Trigonal Y2Ir3Zn from first principles

The starting structure is a calculated one from the Alexandria database (agm005682234).

The DFT code relaxed the cell in r2SCAN, with the DFT code's soft PAW datasets, plane waves to 500 eV, Gaussian smearing of 0.1 eV. A copy was also relaxed with the hybrid HSE06.

Computing times, on virtual CPUs of a shared Intel Xeon server
Method | k-points | One run
r2SCAN | 9×9×9 | 2.8 min on 1 CPU
r2SCAN+SOC | 9×9×9 | 2.9 min on 2 CPUs
HSE06 | 7×7×7 | 2.6 min on 4 CPUs
One run is the wall time to compute the 6-atom cell from scratch, at fixed geometry with those k-points, plus any analysis of its bands, orbitals and charges, which differs between methods.

The plasma energy is the unscreened one, from the bands' slopes on the Fermi surface, which was sampled on a fine grid of its own, and not on the k-mesh. It is not the plasmon's energy, which is shifted by transitions between bands. Among metals that have been measured, Drude fits to optical data mostly come within 10% of such values for simple and noble metals. They are up to about 40% lower for transition metals and their compounds, and lower still for strongly correlated ones. The mean over directions is a root mean square. Spin-orbit coupling can matter with Ir: in tests on metals with 5d elements, it lowered the plasma energy by 5% typically and 17% at most. The resistivity is only the part that phonons cause in a perfect, ordered crystal, by the Boltzmann equation with harmonic phonons and no thermal expansion. In tests, half of 74 compounds measured 1.1 to 2 times r2SCAN's value, or 1.2 to 2.1 times PBEsol's, in part from their defects. A quarter measured more, carbides often several times as much, and a few about a third less than was computed. Spin-orbit coupling is left out, and can matter with Ir: in tests with Ta, W, Re, Ir and Pt, leaving it out put the resistivity 4 to 36% low. With a mean free path under about 3 nm a real metal's resistivity begins to saturate. That is left out, and may be why PBEsol puts titanium's and vanadium's about 25% high. Vanadium's is 60% high in r2SCAN, which makes its coupling too strong. The mean over directions is the inverse of the mean conductivity, and is near a polycrystal's value. HSE06 tends to make a metal's bands too wide and its moments too large, so a GGA is often nearer to measurement.

Property | r2SCAN | HSE06
Formation energy (eV/atom) | −0.792 | −0.801
Volume per atom (Å³) | 17.72 | 17.67
Resistivity from phonons at 300 K (mean over directions), in μΩ cm | 57.8 | n/a
Drude plasma energy (mean over directions), in eV | 3.76 | n/a

It has no band gap in r2SCAN. It has none in HSE06 either.

At 0 K, r2SCAN finds no imaginary vibration in a supercell of 48 atoms.

The crystal is trigonal (R-3m). Its primitive cell in extended XYZ format, in Å:
6
Lattice="2.7486 1.5869 4.0617 -2.7486 1.5869 4.0617 0 -3.1739 4.0617" pbc="T T T"
Zn 0 0 0
Y 0 0 4.549
Y 0 0 7.636
Ir 0 -1.587 2.031
Ir 1.374 0.793 2.031
Ir -1.374 0.793 2.031